Relaxed structures: TiSiO4

A uniaxial stress strained TiSiO4 along [001]. Positive strain is tensile. Indices refer to the conventional cell of the ordered crystal (Cmmm). The atoms and the rest of the lattice relaxed, so that the only stress is the imposed one.

TiSiO4 (Cmmm), -1% uniaxial strain along [001], relaxed in PBE (VASP):
{"group": "Cmmm", "cell": {"a": 6.323, "b": 6.372, "c": 2.777}, "sites": [["O", "4g", 0.2099, 0, 0], ["O", "4j", 0, 0.3178, 0.5], ["Si", "2b", 0, 0.5, 0], ["Ti", "2d", 0, 0, 0.5]]}

TiSiO4 (Cmmm), +1% uniaxial strain along [001], relaxed in PBE (VASP):
{"group": "Cmmm", "cell": {"a": 6.268, "b": 6.348, "c": 2.833}, "sites": [["O", "4g", 0.2098, 0, 0], ["O", "4j", 0, 0.3173, 0.5], ["Si", "2b", 0, 0.5, 0], ["Ti", "2d", 0, 0, 0.5]]}

TiSiO4 (Cmmm), +2% uniaxial strain along [001], relaxed in PBE (VASP):
{"group": "Cmmm", "cell": {"a": 6.24, "b": 6.337, "c": 2.861}, "sites": [["O", "4g", 0.2098, 0, 0], ["O", "4j", 0, 0.3169, 0.5], ["Si", "2b", 0, 0.5, 0], ["Ti", "2d", 0, 0, 0.5]]}

TiSiO4 (Cmmm), +2% uniaxial strain along [001], other dimensions held, relaxed in PBE (VASP):
{"group": "Cmmm", "cell": {"a": 6.296, "b": 6.36, "c": 2.861}, "sites": [["O", "4g", 0.2092, 0, 0], ["O", "4j", 0, 0.3175, 0.5], ["Si", "2b", 0, 0.5, 0], ["Ti", "2d", 0, 0, 0.5]]}
